Relaxed structures: HfO2

In strained HfO2, one Hf atom in 8 was replaced by Y, Sn or La. All runs used one cell of 24 atoms, in which the atoms and the lattice normal to the strained plane relaxed.

HfO2 (P42/nmc), under +0.75% of biaxial strain in the (001) plane, relaxed in PBE (VASP):
{"group": "P4_2/nmc", "origin": 2, "cell": {"a": 3.616, "c": 5.214}, "sites": [["Hf", "2b", 0.25, 0.75, 0.75], ["O", "4d", 0.25, 0.25, 0.0563]]}

Y substituting for Hf in HfO2 (P42/nmc), under +0.75% of biaxial strain in the (001) plane, 1 in 8, spin-polarized, relaxed in PBE (VASP):
{"group": "I-4m2", "cell": {"a": 7.231, "c": 10.493}, "sites": [["Hf", "2d", 0, 0.5, 0.75], ["Hf", "4e", 0, 0, 0.2526], ["Hf", "8g", 0.2479, 0.2479, 0], ["O", "8i", 0, 0.2275, 0.1404], ["O", "8i", 0, 0.2433, 0.654], ["O", "8i", 0, 0.252, 0.404], ["O", "8i", 0, 0.2764, 0.9013], ["Y", "2c", 0, 0.5, 0.25]]}

Sn substituting for Hf in HfO2 (P42/nmc), under +0.75% of biaxial strain in the (001) plane, 1 in 8, relaxed in PBE (VASP):
{"group": "I-4m2", "cell": {"a": 7.231, "c": 10.449}, "sites": [["Hf", "2d", 0, 0.5, 0.75], ["Hf", "4e", 0, 0, 0.2532], ["Hf", "8g", 0.2498, 0.2498, 0.5], ["O", "8i", 0, 0.2321, 0.4043], ["O", "8i", 0, 0.2366, 0.9028], ["O", "8i", 0, 0.2571, 0.6526], ["O", "8i", 0, 0.2576, 0.1518], ["Sn", "2c", 0, 0.5, 0.25]]}

La substituting for Hf in HfO2 (P42/nmc), under +0.75% of biaxial strain in the (001) plane, 1 in 8, spin-polarized, relaxed in PBE (VASP):
{"group": "I-4", "cell": {"a": 7.231, "c": 10.927}, "sites": [["Hf", "2d", 0, 0.5, 0.75], ["Hf", "4e", 0, 0, 0.2588], ["Hf", "8g", 0.2299, 0.2583, 0.9826], ["La", "2c", 0, 0.5, 0.25], ["O", "8g", 0.0126, 0.7598, 0.4096], ["O", "8g", 0.0194, 0.7873, 0.1399], ["O", "8g", 0.0308, 0.7039, 0.9104], ["O", "8g", 0.05, 0.7525, 0.6694]]}
